Relaxed structures: Sc2Te

Films of Sc2Te with (100) faces were cut to different thicknesses. Each has the bulk's composition, and bare surfaces. The in-plane lattice was held at the bulk's, and all atoms relaxed.

The (100) surface of Sc2Te (C2/m), 7.5 Å film, relaxed in PBEsol:
12
Lattice="3.8928 0 0 0 10.4606 0 0 0 18.2122" pbc="T T F"
Te 1.946 2.06 6.476
Sc 0 4.228 6.618
Sc 1.946 6.745 7.051
Te 0 8.857 7.636
Sc 0 1.198 8.413
Sc 1.946 3.887 8.952
Sc 0 6.176 9.26
Sc 1.946 8.866 9.799
Te 1.946 1.206 10.576
Sc 0 3.318 11.161
Sc 1.946 5.836 11.594
Te 0 8.003 11.736

The (100) surface of Sc2Te (C2/m), 15.0 Å film, relaxed in PBEsol:
24
Lattice="3.8928 0 0 0 10.4606 0 0 0 25.7005" pbc="T T F"
Te 1.946 2.086 6.458
Sc 0 4.225 6.652
Sc 1.946 6.732 7.034
Te 0 8.844 7.609
Sc 0 1.183 8.358
Sc 1.946 3.835 9.038
Sc 0 6.2 9.235
Sc 1.946 8.857 9.761
Te 1.946 1.18 10.494
Sc 0 3.218 11.461
Sc 1.946 5.749 11.662
Te 0 8.019 11.709
Te 0 1.648 13.992
Sc 1.946 3.917 14.038
Sc 0 6.448 14.239
Te 1.946 8.486 15.206
Sc 1.946 0.809 15.94
Sc 0 3.466 16.466
Sc 1.946 5.831 16.663
Sc 0 8.484 17.342
Te 0 0.822 18.091
Sc 1.946 2.934 18.666
Sc 0 5.441 19.049
Te 1.946 7.58 19.242

The (100) surface of Sc2Te (C2/m), 22.5 Å film, relaxed in PBEsol:
36
Lattice="3.8928 0 0 0 10.4606 0 0 0 33.1887" pbc="T T F"
Te 1.946 2.082 6.458
Sc 0 4.222 6.65
Sc 1.946 6.729 7.035
Te 0 8.842 7.609
Sc 0 1.18 8.36
Sc 1.946 3.836 9.035
Sc 0 6.196 9.236
Sc 1.946 8.854 9.762
Te 1.946 1.178 10.496
Sc 0 3.221 11.453
Sc 1.946 5.747 11.668
Te 0 8.013 11.708
Te 0 1.673 13.992
Sc 1.946 3.909 14.064
Sc 0 6.434 14.251
Te 1.946 8.478 15.169
Sc 1.946 0.787 15.895
Sc 0 3.432 16.555
Sc 1.946 5.837 16.633
Sc 0 8.482 17.294
Te 0 0.791 18.019
Sc 1.946 2.835 18.937
Sc 0 5.36 19.125
Te 1.946 7.596 19.197
Te 1.946 1.256 21.48
Sc 0 3.522 21.521
Sc 1.946 6.048 21.736
Te 0 8.091 22.692
Sc 0 0.415 23.427
Sc 1.946 3.073 23.953
Sc 0 5.433 24.154
Sc 1.946 8.089 24.829
Te 1.946 0.427 25.579
Sc 0 2.54 26.154
Sc 1.946 5.047 26.539
Te 0 7.187 26.73
